Relaxed structures: InVO3

Films of InVO3 with (001) faces were cut to different thicknesses. Each has the bulk's composition, and bare surfaces. Indices refer to the conventional cell of the ordered crystal (Pnma). The in-plane lattice was held at the bulk's, and all atoms relaxed.

The (001) surface of InVO3 (Pnma), 7.8 Å film, spin-polarized, relaxed in PBEsol:
30
Lattice="5.343 0 0 0 7.6423 0 0 0 20.2146" pbc="T T F"
In 2.563 1.911 6.408
O 1.467 4.245 6.712
O 1.467 7.219 6.712
O 0.18 1.911 7.097
In 2.778 5.732 7.51
V 0.079 0.15 7.636
V 0.079 3.671 7.636
O 4.92 5.732 7.885
O 3.709 0.27 8.461
O 3.709 3.551 8.461
O 0.96 0.402 9.246
O 0.96 3.419 9.246
O 2.264 5.732 9.589
In 0.167 5.732 9.968
V 2.671 0 10.107
V 2.671 3.821 10.107
In 5.176 1.911 10.247
O 3.079 1.911 10.625
O 4.383 4.223 10.969
O 4.383 7.24 10.969
O 1.634 4.091 11.754
O 1.634 7.373 11.754
O 0.423 1.911 12.329
V 5.264 3.971 12.578
V 5.264 7.492 12.578
In 2.565 1.911 12.704
O 5.163 5.732 13.118
O 3.876 0.424 13.503
O 3.876 3.397 13.503
In 2.78 5.732 13.807

The (001) surface of InVO3 (Pnma), 10.4 Å film, spin-polarized, relaxed in PBEsol:
40
Lattice="5.343 0 0 0 7.6423 0 0 0 22.823" pbc="T T F"
In 2.564 1.911 6.322
O 1.571 4.22 6.716
O 1.571 7.243 6.716
O 0.254 1.911 7.096
In 2.839 5.732 7.454
V 0.15 0.138 7.652
V 0.15 3.683 7.652
O 4.946 5.732 7.939
O 3.804 0.398 8.587
O 3.804 3.423 8.587
O 0.985 0.398 9.281
O 0.985 3.423 9.281
O 2.325 5.732 9.508
V 2.695 0.013 10.048
V 2.695 3.808 10.048
In 4.997 1.911 10.069
In 0.228 5.732 10.149
O 2.94 1.911 10.722
O 4.292 4.307 11.115
O 4.292 7.157 11.115
O 1.621 4.307 11.708
O 1.621 7.157 11.708
O 0.269 1.911 12.101
In 2.899 5.732 12.674
V 0.024 0.013 12.775
In 2.325 1.911 12.754
V 0.024 3.808 12.775
O 4.997 5.732 13.315
O 3.656 0.398 13.542
O 3.656 3.423 13.542
O 1.133 0.398 14.236
O 1.133 3.423 14.236
O 2.275 5.732 14.884
V 2.821 0.138 15.171
V 2.821 3.683 15.171
In 0.167 5.732 15.369
O 2.926 1.911 15.727
O 4.242 4.22 16.107
O 4.242 7.243 16.107
In 5.235 1.911 16.501
